Relaxed structures: Ba2FeMoO6

In Ba2FeMoO6, every Fe atom was replaced by Mn or Co. Each began in the structure of Ba2FeMoO6, and the atoms and the lattice relaxed within its symmetry.

Ba2MnMoO6 (Fm-3m), spin-polarized, relaxed in PBE (GPAW) (doubtful):
{"group": "Fm-3m", "cell": {"a": 8.211}, "sites": [["Ba", "8c", 0.25, 0.25, 0.25], ["Mn", "4b", 0, 0, 0.5], ["Mo", "4a", 0, 0, 0], ["O", "24e", 0, 0, 0.2378]]}
